MoTa3Nb2C3 (P3m1)

MoTa3Nb2C3 was modelled from TiTa3Nb2C3 (P3m1; itself made from Nb2C by substitution) by replacing Ti by Mo.

Our DFT code relaxed the cell in r2SCAN, with our DFT code's soft PAW datasets, plane waves to 500 eV, Gaussian smearing of 0.1 eV. A copy was also relaxed with PBEsol (our DFT code).

Computing times, on virtual CPUs of a shared AMD EPYC server
Method | k-points | One run
r2SCAN (our DFT code) | 12×12×2 | 64 s on 1 CPU
PBEsol (our DFT code) | 12×12×2 | 37 s on 1 CPU
MS2 (GPAW) | 12×12×2 | not given
OFR2 (VASP) | 12×12×2 | not given
HSE06 (our DFT code) | 11×11×2 | 76 s on 4 CPUs
One run is the wall time to compute the 9-atom cell from scratch, at fixed geometry with those k-points, plus any analysis of its bands, orbitals and charges, which differs between methods.

The formation energy's elemental references include diamond-cubic C. The resistivity is only the part that phonons cause in a perfect, ordered crystal, by the Boltzmann equation with harmonic phonons and no thermal expansion. In tests, half of 74 compounds measured 1.1 to 2 times r2SCAN's value, or 1.2 to 2.1 times PBEsol's, in part from their defects. A quarter measured more, carbides often several times as much, and a few about a third less than was computed. Spin-orbit coupling is left out, and can matter with Ta: in tests with Ta, W, Re, Ir and Pt, leaving it out put the resistivity 4 to 36% low. The mean over directions is the inverse of the mean conductivity, and is near a polycrystal's value.

The crystal is trigonal (P3m1). Its primitive cell in JSON:
{"lattice_angstrom": [[3.1113, 0.0, 0.0], [-1.5556, 2.6944, 0.0], [0.0, 0.0, 14.6907]], "species": ["C", "C", "C", "Mo", "Nb", "Nb", "Ta", "Ta", "Ta"], "fractional": [[0.0, 0.0, 0.0029], [0.0, 0.0, 0.3377], [0.0, 0.0, 0.6611], [0.3333, 0.6667, 0.4162], [0.6667, 0.3333, 0.917], [0.3333, 0.6667, 0.747], [0.6667, 0.3333, 0.2538], [0.3333, 0.6667, 0.0872], [0.6667, 0.3333, 0.577]]}

Property | r2SCAN | PBEsol
Formation energy (eV/atom) | −0.598 | −0.551
Volume per atom (Å³) | 13.68 | 13.45
Resistivity from phonons at 300 K (mean over directions), in μΩ cm | 19.2 | 20.5
Bulk modulus (GPa) | n/a | 260

It has no band gap in r2SCAN, and the states at the Fermi level are mainly Ta d and Nb d. It has none in HSE06 either.

At 0 K, r2SCAN finds no imaginary vibration in a supercell of 450 atoms.